Relaxed structures: Pt2Al3

In Pt2Al3, every Al atom was replaced by Si or Ga. Each began in the structure of Pt2Al3, and the atoms and the lattice relaxed within its symmetry.

Pt2Al3 (P-3m1), relaxed in LAK (VASP):
{"group": "P-3m1", "cell": {"a": 4.224, "c": 5.221}, "sites": [["Al", "1a", 0, 0, 0], ["Al", "2d", "1/3", "2/3", 0.6484], ["Pt", "2d", "1/3", "2/3", 0.1699]]}

Pt2Ga3 (P-3m1), relaxed in LAK (VASP):
{"group": "P-3m1", "cell": {"a": 4.271, "c": 5.343}, "sites": [["Ga", "1a", 0, 0, 0], ["Ga", "2d", "1/3", "2/3", 0.6457], ["Pt", "2d", "1/3", "2/3", 0.1733]]}

Pt2Ga3 (P-3m1), held on the lattice of Pt2Al3, relaxed in PBE (ABINIT):
{"group": "P-3m1", "cell": {"a": 4.237, "c": 5.237}, "sites": [["Ga", "1a", 0, 0, 0], ["Ga", "2d", "1/3", "2/3", 0.6427], ["Pt", "2d", "1/3", "2/3", 0.1645]]}
